Relaxed structures: Pb2SnS2Te

Hydrostatic pressure was applied to Pb2SnS2Te. The atoms and the lattice relaxed at each pressure.

Pb2SnS2Te (P-3m1), relaxed in LDA (GPAW):
{"group": "P-3m1", "cell": {"a": 4.215, "c": 10.3}, "sites": [["Pb", "2d", "1/3", "2/3", 0.3069], ["S", "2d", "1/3", "2/3", 0.8513], ["Sn", "1a", 0, 0, 0], ["Te", "1b", 0, 0, 0.5]]}

Pb2SnS2Te (P-3m1), relaxed in r2SCAN-L (VASP):
{"group": "P-3m1", "cell": {"a": 4.327, "c": 10.574}, "sites": [["Pb", "2d", "1/3", "2/3", 0.3072], ["S", "2d", "1/3", "2/3", 0.8506], ["Sn", "1a", 0, 0, 0], ["Te", "1b", 0, 0, 0.5]]}

Pb2SnS2Te (P-3m1), at 2 GPa, relaxed in r2SCAN (our DFT code):
{"group": "P-3m1", "cell": {"a": 4.269, "c": 10.425}, "sites": [["Pb", "2d", "1/3", "2/3", 0.3071], ["S", "2d", "1/3", "2/3", 0.8514], ["Sn", "1a", 0, 0, 0], ["Te", "1b", 0, 0, 0.5]]}

Pb2SnS2Te (P-3m1), at 2 GPa, relaxed in PBEsol (our DFT code):
{"group": "P-3m1", "cell": {"a": 4.216, "c": 10.297}, "sites": [["Pb", "2d", "1/3", "2/3", 0.3063], ["S", "2d", "1/3", "2/3", 0.8519], ["Sn", "1a", 0, 0, 0], ["Te", "1b", 0, 0, 0.5]]}

Pb2SnS2Te (P-3m1), at 2 GPa, relaxed in LDA (GPAW):
{"group": "P-3m1", "cell": {"a": 4.173, "c": 10.182}, "sites": [["Pb", "2d", "1/3", "2/3", 0.3064], ["S", "2d", "1/3", "2/3", 0.8519], ["Sn", "1a", 0, 0, 0], ["Te", "1b", 0, 0, 0.5]]}

Pb2SnS2Te (P-3m1), at 2 GPa, relaxed in r2SCAN-L (VASP):
{"group": "P-3m1", "cell": {"a": 4.277, "c": 10.438}, "sites": [["Pb", "2d", "1/3", "2/3", 0.3068], ["S", "2d", "1/3", "2/3", 0.8512], ["Sn", "1a", 0, 0, 0], ["Te", "1b", 0, 0, 0.5]]}

Pb2SnS2Te (P-3m1), at 4 GPa, relaxed in r2SCAN (our DFT code):
{"group": "P-3m1", "cell": {"a": 4.227, "c": 10.307}, "sites": [["Pb", "2d", "1/3", "2/3", 0.3067], ["S", "2d", "1/3", "2/3", 0.852], ["Sn", "1a", 0, 0, 0], ["Te", "1b", 0, 0, 0.5]]}

Pb2SnS2Te (P-3m1), at 4 GPa, relaxed in PBEsol (our DFT code):
{"group": "P-3m1", "cell": {"a": 4.175, "c": 10.184}, "sites": [["Pb", "2d", "1/3", "2/3", 0.3058], ["S", "2d", "1/3", "2/3", 0.8525], ["Sn", "1a", 0, 0, 0], ["Te", "1b", 0, 0, 0.5]]}

Pb2SnS2Te (P-3m1), at 4 GPa, relaxed in LDA (GPAW):
{"group": "P-3m1", "cell": {"a": 4.136, "c": 10.076}, "sites": [["Pb", "2d", "1/3", "2/3", 0.306], ["S", "2d", "1/3", "2/3", 0.8525], ["Sn", "1a", 0, 0, 0], ["Te", "1b", 0, 0, 0.5]]}

Pb2SnS2Te (P-3m1), at 4 GPa, relaxed in r2SCAN-L (VASP):
{"group": "P-3m1", "cell": {"a": 4.234, "c": 10.312}, "sites": [["Pb", "2d", "1/3", "2/3", 0.3063], ["S", "2d", "1/3", "2/3", 0.8518], ["Sn", "1a", 0, 0, 0], ["Te", "1b", 0, 0, 0.5]]}

Pb2SnS2Te (P-3m1), at 6 GPa, relaxed in r2SCAN (our DFT code):
{"group": "P-3m1", "cell": {"a": 4.189, "c": 10.201}, "sites": [["Pb", "2d", "1/3", "2/3", 0.3063], ["S", "2d", "1/3", "2/3", 0.8525], ["Sn", "1a", 0, 0, 0], ["Te", "1b", 0, 0, 0.5]]}

Pb2SnS2Te (P-3m1), at 6 GPa, relaxed in PBEsol (our DFT code):
{"group": "P-3m1", "cell": {"a": 4.14, "c": 10.081}, "sites": [["Pb", "2d", "1/3", "2/3", 0.3054], ["S", "2d", "1/3", "2/3", 0.8531], ["Sn", "1a", 0, 0, 0], ["Te", "1b", 0, 0, 0.5]]}

Pb2SnS2Te (P-3m1), at 6 GPa, relaxed in LDA (GPAW):
{"group": "P-3m1", "cell": {"a": 4.103, "c": 9.98}, "sites": [["Pb", "2d", "1/3", "2/3", 0.3056], ["S", "2d", "1/3", "2/3", 0.8531], ["Sn", "1a", 0, 0, 0], ["Te", "1b", 0, 0, 0.5]]}

Pb2SnS2Te (P-3m1), at 6 GPa, relaxed in r2SCAN-L (VASP):
{"group": "P-3m1", "cell": {"a": 4.197, "c": 10.202}, "sites": [["Pb", "2d", "1/3", "2/3", 0.3059], ["S", "2d", "1/3", "2/3", 0.8524], ["Sn", "1a", 0, 0, 0], ["Te", "1b", 0, 0, 0.5]]}
